Relaxed structures: MnCl2

In MnCl2, every Mn atom was replaced by Co, Ni or Zn. Each began in the structure of MnCl2, and the atoms and the lattice relaxed within its symmetry.

ZnCl2 (R-3m), held on the lattice of MnCl2, relaxed in rev-vdW-DF2 (VASP):
{"group": "R-3m", "cell": {"a": 3.661, "c": 17.386}, "sites": [["Cl", "6c", 0, 0, 0.2563], ["Zn", "3a", 0, 0, 0]]}

ZnCl2 (R-3m), held on the lattice of MnCl2, relaxed in LDA (CP2K):
{"group": "R-3m", "cell": {"a": 3.581, "c": 16.785}, "sites": [["Cl", "6c", 0, 0, 0.2551], ["Zn", "3a", 0, 0, 0]]}
